Relaxed structures: CaZn

In CaZn, every Zn atom was replaced by Mg or Cu. Each began in the structure of CaZn, and the atoms and the lattice relaxed within its symmetry.

CaZn (Pm-3m), relaxed in AM05 (VASP):
{"group": "Pm-3m", "cell": {"a": 3.63}, "sites": [["Ca", "1a", 0, 0, 0], ["Zn", "1b", 0.5, 0.5, 0.5]]}

CaZn (Pm-3m), relaxed in BEEF-vdW (VASP):
{"group": "Pm-3m", "cell": {"a": 3.727}, "sites": [["Ca", "1a", 0, 0, 0], ["Zn", "1b", 0.5, 0.5, 0.5]]}

CaZn (Pm-3m), relaxed in HSE12s (our DFT code):
{"group": "Pm-3m", "cell": {"a": 3.736}, "sites": [["Ca", "1a", 0, 0, 0], ["Zn", "1b", 0.5, 0.5, 0.5]]}

CaZn (Pm-3m), relaxed in BLYP (SIESTA):
{"group": "Pm-3m", "cell": {"a": 3.702}, "sites": [["Ca", "1a", 0, 0, 0], ["Zn", "1b", 0.5, 0.5, 0.5]]}

CaMg (Pm-3m), relaxed in AM05 (VASP):
{"group": "Pm-3m", "cell": {"a": 3.938}, "sites": [["Ca", "1a", 0, 0, 0], ["Mg", "1b", 0.5, 0.5, 0.5]]}

CaMg (Pm-3m), relaxed in BEEF-vdW (VASP):
{"group": "Pm-3m", "cell": {"a": 3.982}, "sites": [["Ca", "1a", 0, 0, 0], ["Mg", "1b", 0.5, 0.5, 0.5]]}

CaMg (Pm-3m), relaxed in r2SCAN+rVV10 (our DFT code):
{"group": "Pm-3m", "cell": {"a": 3.961}, "sites": [["Ca", "1a", 0, 0, 0], ["Mg", "1b", 0.5, 0.5, 0.5]]}

CaMg (Pm-3m), relaxed in HSE12s (our DFT code):
{"group": "Pm-3m", "cell": {"a": 3.999}, "sites": [["Ca", "1a", 0, 0, 0], ["Mg", "1b", 0.5, 0.5, 0.5]]}

CaCu (Pm-3m), relaxed in AM05 (VASP):
{"group": "Pm-3m", "cell": {"a": 3.513}, "sites": [["Ca", "1a", 0, 0, 0], ["Cu", "1b", 0.5, 0.5, 0.5]]}

CaCu (Pm-3m), relaxed in BEEF-vdW (VASP):
{"group": "Pm-3m", "cell": {"a": 3.61}, "sites": [["Ca", "1a", 0, 0, 0], ["Cu", "1b", 0.5, 0.5, 0.5]]}

CaCu (Pm-3m), relaxed in r2SCAN+rVV10 (our DFT code):
{"group": "Pm-3m", "cell": {"a": 3.513}, "sites": [["Ca", "1a", 0, 0, 0], ["Cu", "1b", 0.5, 0.5, 0.5]]}

CaCu (Pm-3m), relaxed in HSE12s (our DFT code):
{"group": "Pm-3m", "cell": {"a": 3.642}, "sites": [["Ca", "1a", 0, 0, 0], ["Cu", "1b", 0.5, 0.5, 0.5]]}

CaCu (Pm-3m), relaxed in BLYP (SIESTA):
{"group": "Pm-3m", "cell": {"a": 3.599}, "sites": [["Ca", "1a", 0, 0, 0], ["Cu", "1b", 0.5, 0.5, 0.5]]}

CaMg (Pm-3m), held on the lattice of CaZn, relaxed in r2SCAN (our DFT code):
{"group": "Pm-3m", "cell": {"a": 3.653}, "sites": [["Ca", "1a", 0, 0, 0], ["Mg", "1b", 0.5, 0.5, 0.5]]}

CaMg (Pm-3m), held on the lattice of CaZn, relaxed in PBEsol (our DFT code):
{"group": "Pm-3m", "cell": {"a": 3.611}, "sites": [["Ca", "1a", 0, 0, 0], ["Mg", "1b", 0.5, 0.5, 0.5]]}

CaMg (Pm-3m), held on the lattice of CaZn, relaxed in AM05 (VASP):
{"group": "Pm-3m", "cell": {"a": 3.631}, "sites": [["Ca", "1a", 0, 0, 0], ["Mg", "1b", 0.5, 0.5, 0.5]]}

CaMg (Pm-3m), held on the lattice of CaZn, relaxed in BEEF-vdW (VASP):
{"group": "Pm-3m", "cell": {"a": 3.726}, "sites": [["Ca", "1a", 0, 0, 0], ["Mg", "1b", 0.5, 0.5, 0.5]]}

CaMg (Pm-3m), held on the lattice of CaZn, relaxed in r2SCAN+rVV10 (our DFT code):
{"group": "Pm-3m", "cell": {"a": 3.633}, "sites": [["Ca", "1a", 0, 0, 0], ["Mg", "1b", 0.5, 0.5, 0.5]]}

CaMg (Pm-3m), held on the lattice of CaZn, relaxed in HSE06 (our DFT code):
{"group": "Pm-3m", "cell": {"a": 3.714}, "sites": [["Ca", "1a", 0, 0, 0], ["Mg", "1b", 0.5, 0.5, 0.5]]}

CaMg (Pm-3m), held on the lattice of CaZn, relaxed in HSE12s (our DFT code):
{"group": "Pm-3m", "cell": {"a": 3.736}, "sites": [["Ca", "1a", 0, 0, 0], ["Mg", "1b", 0.5, 0.5, 0.5]]}

CaMg (Pm-3m), held on the lattice of CaZn, relaxed in BLYP (SIESTA):
{"group": "Pm-3m", "cell": {"a": 3.702}, "sites": [["Ca", "1a", 0, 0, 0], ["Mg", "1b", 0.5, 0.5, 0.5]]}
